Relaxed structures: Al3P2As

The P and As atoms of Al3P2As were arranged in different patterns on the sites that they share. All patterns used one cell of 12 atoms with 6 of these sites, and the atoms and the lattice relaxed.

Al3P2As (C2/m), Immm order, relaxed in r2SCAN (VASP):
{"group": "C2/m", "cell": {"a": 6.241, "b": 10.922, "c": 3.583, "beta": 124.77}, "sites": [["Al", "2a", 0, 0, 0], ["Al", "4g", 0, 0.3225, 0], ["As", "2d", 0, 0.5, 0.5], ["P", "4h", 0, 0.1648, 0.5]]}

Al3P2As (C2/m), Immm order, relaxed in PBEsol (GPAW):
{"group": "C2/m", "cell": {"a": 6.241, "b": 10.947, "c": 3.567, "beta": 124.71}, "sites": [["Al", "2a", 0, 0, 0], ["Al", "4g", 0, 0.3219, 0], ["As", "2d", 0, 0.5, 0.5], ["P", "4h", 0, 0.164, 0.5]]}

Al3P2As (C2/m), Immm order, relaxed in BEEF-vdW (VASP):
{"group": "C2/m", "cell": {"a": 6.279, "b": 11.048, "c": 3.582, "beta": 124.72}, "sites": [["Al", "2a", 0, 0, 0], ["Al", "4g", 0, 0.3196, 0], ["As", "2d", 0, 0.5, 0.5], ["P", "4h", 0, 0.1639, 0.5]]}

Al3P2As (C2/c), relaxed in PBEsol (GPAW):
{"group": "C2/c", "cell": {"a": 6.29, "b": 10.828, "c": 6.246, "beta": 109.72}, "sites": [["Al", "4d", 0.25, 0.25, 0.5], ["Al", "8f", 0.234, 0.0884, 0.9987], ["As", "4e", 0, 0.4189, 0.25], ["P", "4e", 0, 0.0827, 0.25], ["P", "4e", 0, 0.252, 0.75]]}

Al3P2As (C2/c), relaxed in BEEF-vdW (VASP):
{"group": "C2/c", "cell": {"a": 6.341, "b": 10.913, "c": 6.272, "beta": 109.85}, "sites": [["Al", "4d", 0.25, 0.25, 0.5], ["Al", "8f", 0.2314, 0.4108, 0.9988], ["As", "4e", 0, 0.0813, 0.25], ["P", "4e", 0, 0.2481, 0.75], ["P", "4e", 0, 0.4178, 0.25]]}

Al3P2As (C2/m), C2/m order, relaxed in r2SCAN (VASP):
{"group": "C2/m", "cell": {"a": 6.245, "b": 10.814, "c": 6.306, "beta": 109.55}, "sites": [["Al", "4i", 0.2375, 0.5, 0.2425], ["Al", "8j", 0.2477, 0.338, 0.7587], ["As", "4h", 0, 0.1675, 0.5], ["P", "2a", 0, 0, 0], ["P", "2d", 0, 0.5, 0.5], ["P", "4g", 0, 0.3331, 0]]}

Al3P2As (C2/m), C2/m order, relaxed in PBEsol (GPAW):
{"group": "C2/m", "cell": {"a": 6.227, "b": 10.785, "c": 6.325, "beta": 109.38}, "sites": [["Al", "4i", 0.2369, 0, 0.7406], ["Al", "8j", 0.2482, 0.1619, 0.2595], ["As", "4g", 0, 0.3328, 0], ["P", "2a", 0, 0, 0], ["P", "2d", 0, 0.5, 0.5], ["P", "4h", 0, 0.1678, 0.5]]}

Al3P2As (C2/m), C2/m order, relaxed in BEEF-vdW (VASP):
{"group": "C2/m", "cell": {"a": 6.265, "b": 10.857, "c": 6.364, "beta": 109.42}, "sites": [["Al", "4i", 0.2351, 0.5, 0.24], ["Al", "8j", 0.2477, 0.3388, 0.7607], ["As", "4h", 0, 0.1676, 0.5], ["P", "2a", 0, 0, 0], ["P", "2d", 0, 0.5, 0.5], ["P", "4g", 0, 0.3327, 0]]}
